Relaxed structures: Rh6CoPt2

Films of Rh6CoPt2 with (100) faces were cut to different thicknesses. Each has the bulk's composition, and bare surfaces. Indices refer to the conventional cell of the ordered crystal (C2/m). The in-plane lattice was held at the bulk's, and all atoms relaxed.

Rh6CoPt2 (C2/m), spin-polarized, relaxed in PBEsol:
{"group": "C2/m", "cell": {"a": 11.359, "b": 3.787, "c": 5.983, "beta": 108.4}, "sites": [["Co", "2a", 0, 0, 0], ["Pt", "4i", 0.0553, 0.5, 0.3268], ["Rh", "4i", 0.1132, 0, 0.6727], ["Rh", "4i", 0.1659, 0.5, 0.9977], ["Rh", "4i", 0.2218, 0, 0.3279]]}

The (100) surface of Rh6CoPt2 (C2/m), 5.4 Å film, spin-polarized, relaxed in r2SCAN:
9
Lattice="3.8264 0 0 0 6.0351 0 0 0 17.782" pbc="T T F"
Rh 1.913 2.906 6.611
Rh 0 1.21 7.206
Rh 1.913 5.481 7.669
Pt 0 3.653 8.237
Co 1.913 1.809 8.891
Pt 0 5.999 9.545
Rh 1.913 4.172 10.113
Rh 0 2.408 10.576
Rh 1.913 0.711 11.171

The (100) surface of Rh6CoPt2 (C2/m), 5.4 Å film, spin-polarized, relaxed in PBEsol:
9
Lattice="3.7865 0 0 0 5.9827 0 0 0 17.782" pbc="T T F"
Rh 1.893 2.929 6.636
Rh 0 1.228 7.221
Rh 1.893 5.448 7.702
Pt 0 3.617 8.248
Co 1.893 1.793 8.891
Pt 0 5.952 9.534
Rh 1.893 4.121 10.08
Rh 0 2.358 10.561
Rh 1.893 0.657 11.146

The (100) surface of Rh6CoPt2 (C2/m), 10.8 Å film, spin-polarized, relaxed in r2SCAN:
18
Lattice="3.8264 0 0 0 6.0351 0 0 0 23.1711" pbc="T T F"
Rh 1.913 2.95 6.614
Rh 0 1.237 7.197
Rh 1.913 5.493 7.654
Pt 0 3.635 8.263
Co 1.913 1.819 8.863
Pt 0 0.02 9.484
Rh 1.913 4.178 10.101
Rh 0 2.417 10.686
Rh 1.913 0.632 11.276
Rh 0 4.794 11.895
Rh 1.913 3.009 12.485
Rh 0 1.248 13.07
Pt 1.913 5.406 13.687
Co 0 3.607 14.308
Pt 1.913 1.791 14.908
Rh 0 5.968 15.517
Rh 1.913 4.189 15.974
Rh 0 2.476 16.557

The (100) surface of Rh6CoPt2 (C2/m), 10.8 Å film, spin-polarized, relaxed in PBEsol:
18
Lattice="3.7865 0 0 0 5.9827 0 0 0 23.1711" pbc="T T F"
Rh 1.893 2.904 6.653
Rh 0 1.217 7.214
Rh 1.893 5.422 7.689
Pt 0 3.587 8.272
Co 1.893 1.775 8.903
Pt 0 0.02 9.495
Rh 1.893 4.143 10.102
Rh 0 2.39 10.698
Rh 1.893 0.618 11.278
Rh 0 4.761 11.893
Rh 1.893 2.989 12.473
Rh 0 1.236 13.069
Pt 1.893 5.359 13.676
Co 0 3.604 14.268
Pt 1.893 1.791 14.899
Rh 0 5.939 15.482
Rh 1.893 4.162 15.957
Rh 0 2.475 16.519

The (100) surface of Rh6CoPt2 (C2/m), 16.2 Å film, spin-polarized, relaxed in r2SCAN:
27
Lattice="3.8264 0 0 0 6.0351 0 0 0 28.5601" pbc="T T F"
Rh 1.913 2.945 6.601
Rh 0 1.242 7.188
Rh 1.913 5.502 7.638
Pt 0 3.646 8.246
Co 1.913 1.831 8.863
Pt 0 0.021 9.478
Rh 1.913 4.186 10.092
Rh 0 2.425 10.663
Rh 1.913 0.633 11.275
Rh 0 4.798 11.89
Rh 1.913 3.017 12.494
Rh 0 1.257 13.053
Pt 1.913 5.402 13.682
Co 0 3.617 14.28
Pt 1.913 1.832 14.878
Rh 0 5.977 15.507
Rh 1.913 4.218 16.066
Rh 0 2.437 16.67
Rh 1.913 0.567 17.285
Rh 0 4.81 17.897
Rh 1.913 3.049 18.468
Pt 0 1.179 19.082
Co 1.913 5.404 19.697
Pt 0 3.589 20.314
Rh 1.913 1.733 20.922
Rh 0 5.993 21.372
Rh 1.913 4.29 21.959

The (100) surface of Rh6CoPt2 (C2/m), 16.2 Å film, spin-polarized, relaxed in PBEsol:
27
Lattice="3.7865 0 0 0 5.9827 0 0 0 28.5601" pbc="T T F"
Rh 1.893 2.907 6.65
Rh 0 1.218 7.221
Rh 1.893 5.428 7.682
Pt 0 3.591 8.269
Co 1.893 1.771 8.903
Pt 0 0.015 9.504
Rh 1.893 4.142 10.097
Rh 0 2.396 10.686
Rh 1.893 0.613 11.284
Rh 0 4.746 11.897
Rh 1.893 2.979 12.477
Rh 0 1.218 13.06
Pt 1.893 5.336 13.693
Co 0 3.586 14.28
Pt 1.893 1.836 14.867
Rh 0 5.954 15.5
Rh 1.893 4.193 16.083
Rh 0 2.426 16.663
Rh 1.893 0.577 17.276
Rh 0 4.776 17.874
Rh 1.893 3.03 18.463
Pt 0 1.174 19.056
Co 1.893 5.401 19.657
Pt 0 3.581 20.291
Rh 1.893 1.744 20.878
Rh 0 5.954 21.339
Rh 1.893 4.265 21.91

The (100) surface of Rh6CoPt2 (C2/m), 21.6 Å film, spin-polarized, relaxed in r2SCAN:
36
Lattice="3.8264 0 0 0 6.0351 0 0 0 33.9492" pbc="T T F"
Rh 1.913 2.951 6.59
Rh 0 1.25 7.178
Rh 1.913 5.508 7.627
Pt 0 3.653 8.235
Co 1.913 1.838 8.85
Pt 0 0.027 9.467
Rh 1.913 4.194 10.081
Rh 0 2.431 10.653
Rh 1.913 0.639 11.264
Rh 0 4.802 11.878
Rh 1.913 3.023 12.485
Rh 0 1.265 13.04
Pt 1.913 5.41 13.669
Co 0 3.625 14.278
Pt 1.913 1.835 14.871
Rh 0 5.984 15.497
Rh 1.913 4.225 16.045
Rh 0 2.439 16.668
Rh 1.913 0.569 17.281
Rh 0 4.819 17.904
Rh 1.913 3.059 18.452
Pt 0 1.173 19.078
Co 1.913 5.419 19.671
Pt 0 3.633 20.28
Rh 1.913 1.743 20.909
Rh 0 6.021 21.464
Rh 1.913 4.241 22.071
Rh 0 2.37 22.685
Rh 1.913 0.578 23.296
Rh 0 4.85 23.868
Pt 1.913 2.981 24.482
Co 0 1.17 25.099
Pt 1.913 5.391 25.714
Rh 0 3.535 26.322
Rh 1.913 1.758 26.772
Rh 0 0.057 27.359

The (100) surface of Rh6CoPt2 (C2/m), 21.6 Å film, spin-polarized, relaxed in PBEsol:
36
Lattice="3.7865 0 0 0 5.9827 0 0 0 33.9492" pbc="T T F"
Rh 1.893 2.903 6.651
Rh 0 1.216 7.22
Rh 1.893 5.426 7.684
Pt 0 3.588 8.271
Co 1.893 1.769 8.903
Pt 0 0.014 9.504
Rh 1.893 4.142 10.098
Rh 0 2.395 10.689
Rh 1.893 0.612 11.284
Rh 0 4.746 11.896
Rh 1.893 2.979 12.48
Rh 0 1.22 13.058
Pt 1.893 5.338 13.692
Co 0 3.583 14.279
Pt 1.893 1.83 14.875
Rh 0 5.953 15.498
Rh 1.893 4.196 16.069
Rh 0 2.42 16.67
Rh 1.893 0.562 17.279
Rh 0 4.769 17.88
Rh 1.893 3.012 18.451
Pt 0 1.152 19.074
Co 1.893 5.381 19.67
Pt 0 3.627 20.257
Rh 1.893 1.762 20.892
Rh 0 0.003 21.469
Rh 1.893 4.219 22.053
Rh 0 2.37 22.665
Rh 1.893 0.587 23.26
Rh 0 4.823 23.851
Pt 1.893 2.968 24.445
Co 0 1.213 25.046
Pt 1.893 5.377 25.678
Rh 0 3.539 26.265
Rh 1.893 1.766 26.729
Rh 0 0.079 27.298
